Relaxed structures: RbVN2

In RbVN2, a fraction x of the Rb atoms was replaced by Cs. Every composition used one cell of 8 atoms with 2 of these sites, and the atoms and the lattice relaxed.

RbVN2 (I-42d), relaxed in r2SCAN:
{"group": "I-42d", "cell": {"a": 5.772, "c": 8.194}, "sites": [["N", "8d", 0.0473, 0.75, 0.625], ["Rb", "4a", 0, 0, 0], ["V", "4b", 0, 0, 0.5]]}

CsRbV2N4 (F-43m), relaxed in r2SCAN:
{"group": "F-43m", "cell": {"a": 8.277}, "sites": [["Cs", "4c", 0.25, 0.25, 0.25], ["N", "16e", 0.1251, 0.1251, 0.6251], ["Rb", "4a", 0, 0, 0], ["V", "4b", 0, 0, 0.5], ["V", "4d", 0.25, 0.25, 0.75]]}
